NaCuP6O16 (C2/m)

This crystal was modelled from AgP3O8 (C2/m) by replacing Ag by Na, then replacing 50% of the Na by Cu in an ordered pattern.

VASP relaxed the cell in HSE06, with PBE PAW potentials (O, Na_pv, P, Cu), a 520 eV cutoff, Gaussian smearing of 0.02 eV, 25% exact exchange screened at 0.2 1/Å, and energies, forces and stresses corrected to twice the k-points along each axis by r2SCAN's change. A copy was also relaxed with r2SCAN (VASP).

Computing times, on virtual CPUs of a shared Intel Xeon server
Method | k-points | One run
HSE06 (VASP) | 3×2×3 | 9.4 min on 16 CPUs
r2SCAN (VASP) | 4×3×4 | 4 min on 6 CPUs
DSH (VASP) | 3×2×3 | 10 min on 16 CPUs
One run is the wall time to compute the 24-atom cell from scratch, at fixed geometry with those k-points, plus any analysis of its bands, orbitals and charges, which differs between methods. One run of DSH (VASP) leaves out the run for its permittivity. Semilocal runs correct the energies, forces and stresses of HSE06 (VASP) for a coarse k-mesh, and a single run's time leaves them out.

A machine-learned potential finds that this structure, once disturbed, distorts and gains at least 10 meV per atom. The formation energy's elemental references include orthorhombic P. The HSE06 k-mesh is coarse, which can put its gap about 0.05 eV off.

Property | Method and value
Band gap (eV) | HSE06 gives 4.28, r2SCAN gives 2.44
Formation energy (eV/atom) | HSE06 gives −2.059, r2SCAN gives −2.091
Volume per atom (Å³) | HSE06 gives 12.25, r2SCAN gives 11.57
Harmonic-mean electron mass (m_e) | r2SCAN gives 0.666

In HSE06 the gap is indirect; the conduction edge is mainly P s and O s. The hybrid DSH in the program VASP disagrees on the band gap, giving 6.97 eV. mBJ in the program VASP has no result, as it failed a test of convergence. The machine-learned potential SevenNet-0+D3(BJ) has no result, as it relaxes the crystal to another structure.

data_NaCuP6O16
_symmetry_space_group_name_H-M 'C2/m'
_symmetry_Int_Tables_number 12
_cell_length_a 16.818
_cell_length_b 4.828
_cell_length_c 7.661
_cell_angle_alpha 90
_cell_angle_beta 109.04
_cell_angle_gamma 90
loop_
_atom_site_label
_atom_site_fract_x
_atom_site_fract_y
_atom_site_fract_z
O1 0.276 0 0.4763
O2 0.2316 0 0.0223
O3 0.5709 0 0.3131
O4 0.0714 0 0.8531
O5 0.331 0.2427 0.2701
O6 0.1811 0.2443 0.2284
P1 0.2546 0 0.2508
P2 0.6596 0 0.3272
P3 0.157 0 0.8412
Cu1 0 0 0
Na1 0 0.5 0.5